Relaxed structures: Ti5Si3

In Ti5Si3, one Si atom in 12 was replaced by Ga or Ge. All runs used one cell of 32 atoms, in which the atoms and the lattice relaxed.

Ga substituting for Si in Ti5Si3 (P63/mcm), 1 in 12, relaxed in PBEsol (Quantum ESPRESSO):
{"group": "Amm2", "cell": {"a": 10.165, "b": 12.839, "c": 7.41}, "sites": [["Ga", "2b", 0.5, 0, 0.6074], ["Si", "2a", 0, 0, 0.6073], ["Si", "4c", 0.2512, 0, 0.3929], ["Si", "4d", 0, 0.1962, 0.196], ["Si", "4e", 0.5, 0.1963, 0.1973], ["Si", "8f", 0.2495, 0.1957, 0.8034], ["Ti", "2a", 0, 0, 0.2493], ["Ti", "2b", 0.5, 0, 0.2445], ["Ti", "4c", 0.2465, 0, 0.7519], ["Ti", "4d", 0, 0.1251, 0.8749], ["Ti", "4e", 0.5, 0.1261, 0.8781], ["Ti", "8f", 0.1246, 0.1666, 0.4996], ["Ti", "8f", 0.2493, 0.1249, 0.1251], ["Ti", "8f", 0.374, 0.1684, 0.4992]]}

Ge substituting for Si in Ti5Si3 (P63/mcm), 1 in 12, relaxed in PBEsol (Quantum ESPRESSO):
{"group": "Amm2", "cell": {"a": 10.155, "b": 12.838, "c": 7.405}, "sites": [["Ge", "2b", 0.5, 0, 0.6092], ["Si", "2a", 0, 0, 0.6068], ["Si", "4c", 0.2486, 0, 0.3918], ["Si", "4d", 0, 0.1962, 0.196], ["Si", "4e", 0.5, 0.1964, 0.1971], ["Si", "8f", 0.2499, 0.196, 0.8036], ["Ti", "2a", 0, 0, 0.2488], ["Ti", "2b", 0.5, 0, 0.2473], ["Ti", "4c", 0.2473, 0, 0.7508], ["Ti", "4d", 0, 0.125, 0.8746], ["Ti", "4e", 0.5, 0.1264, 0.8774], ["Ti", "8f", 0.1249, 0.1668, 0.4999], ["Ti", "8f", 0.2501, 0.1252, 0.125], ["Ti", "8f", 0.3744, 0.1674, 0.4996]]}
